Relaxed structures: ZnSnO3

In ZnSnO3, every Zn atom was replaced by Mg, Cu or Cd. Each began in the structure of ZnSnO3, and the atoms and the lattice relaxed within its symmetry.

CuSnO3 (R32), spin-polarized, unstable to distortion according to a learned potential, relaxed in r2SCAN (VASP):
{"group": "R32", "cell": {"a": 5.235, "c": 14.289}, "sites": [["Cu", "6c", 0, 0, 0.3924], ["O", "9d", 0, 0.702, 0], ["O", "9e", 0, 0.3073, 0.5], ["Sn", "6c", 0, 0, 0.1029]]}

CdSnO3 (R32), relaxed in r2SCAN (VASP):
{"group": "R32", "cell": {"a": 5.586, "c": 14.43}, "sites": [["Cd", "6c", 0, 0, 0.3875], ["O", "9d", 0, 0.7294, 0], ["O", "9e", 0, 0.3357, 0.5], ["Sn", "6c", 0, 0, 0.1037]]}

CdSnO3 (R32), held on the lattice of ZnSnO3, relaxed in r2SCAN (VASP):
{"group": "R32", "cell": {"a": 5.27, "c": 14.255}, "sites": [["Cd", "6c", 0, 0, 0.3908], ["O", "9d", 0, 0.7248, 0], ["O", "9e", 0, 0.3282, 0.5], ["Sn", "6c", 0, 0, 0.1029]]}
